Relaxed structures: MoReS4

One point defect at a time was put into a sheet of MoReS4: S vacancy (next to 2 Mo and 1 Re); Mo vacancy. The perfect cell has 36 atoms. Its lattice was held, and the atoms relaxed.

A neutral S vacancy (next to 2 Mo and 1 Re) in a sheet of MoReS4, 36-atom cell, relaxed in PBEsol (VASP):
35
Lattice="-5.4608 9.2586 0 -5.4608 -9.2586 0 0 0 16.267" pbc="T T F"
S -7.25 -6.188 6.476
S -7.214 -0.007 6.486
S -1.789 0.015 6.476
S -9.925 1.543 6.538
S -7.214 3.094 6.486
S -4.551 -4.659 6.593
S -4.549 -1.597 6.62
S -10.011 -1.514 6.593
S -4.493 1.543 6.625
S -4.549 4.683 6.62
S -7.394 -3.128 6.674
S -1.933 -3.045 6.674
Re -8.087 1.543 8.019
Mo -5.521 -9.147 8.084
Mo -5.521 -6.284 8.084
Re -8.171 -1.393 8.127
Mo -5.497 -0.026 8.146
Re -2.582 1.543 8.118
Mo -5.497 3.112 8.146
Re -8.171 4.479 8.127
Mo -5.51 -3.143 8.159
Re -2.724 -1.334 8.161
Re -2.724 4.42 8.161
Mo -5.51 6.229 8.159
S -7.414 -3.107 9.626
S -1.953 -3.065 9.626
S -4.556 -4.758 9.659
S -4.558 -1.585 9.71
S -10.017 -1.414 9.659
S -7.322 0.086 9.721
S -4.473 1.543 9.65
S -7.322 3 9.721
S -4.558 4.671 9.71
S -7.198 -6.269 9.792
S -1.738 0.097 9.792

A neutral Mo vacancy in a sheet of MoReS4, 36-atom cell, relaxed in PBEsol (VASP):
35
Lattice="-5.4608 9.2586 0 -5.4608 -9.2586 0 0 0 16.267" pbc="T T F"
S -4.593 -1.529 6.547
S -4.593 1.529 6.547
S -4.495 -4.601 6.558
S -7.297 -3.124 6.592
S -1.777 -2.991 6.617
S -9.999 -1.515 6.607
S -7.356 0 6.584
S -1.849 0 6.626
S -9.999 1.515 6.607
S -1.777 2.991 6.617
S -7.297 3.124 6.592
S -4.495 4.601 6.558
Mo -5.382 -6.154 8.133
Re -2.715 -4.561 8.133
Mo -5.459 -3.081 8.133
Re -8.21 -1.561 8.133
Re -2.836 -1.509 8.133
Mo -5.52 0 8.133
Re -2.836 1.509 8.133
Re -8.21 1.561 8.133
Mo -5.459 3.081 8.133
Re -2.715 4.561 8.133
Mo -5.382 6.154 8.133
S -1.849 0 9.64
S -4.495 -4.601 9.709
S -7.297 -3.124 9.675
S -1.777 -2.991 9.65
S -9.999 -1.515 9.66
S -4.593 -1.529 9.72
S -7.356 0 9.683
S -9.999 1.515 9.66
S -4.593 1.529 9.72
S -1.777 2.991 9.65
S -7.297 3.124 9.675
S -4.495 4.601 9.709
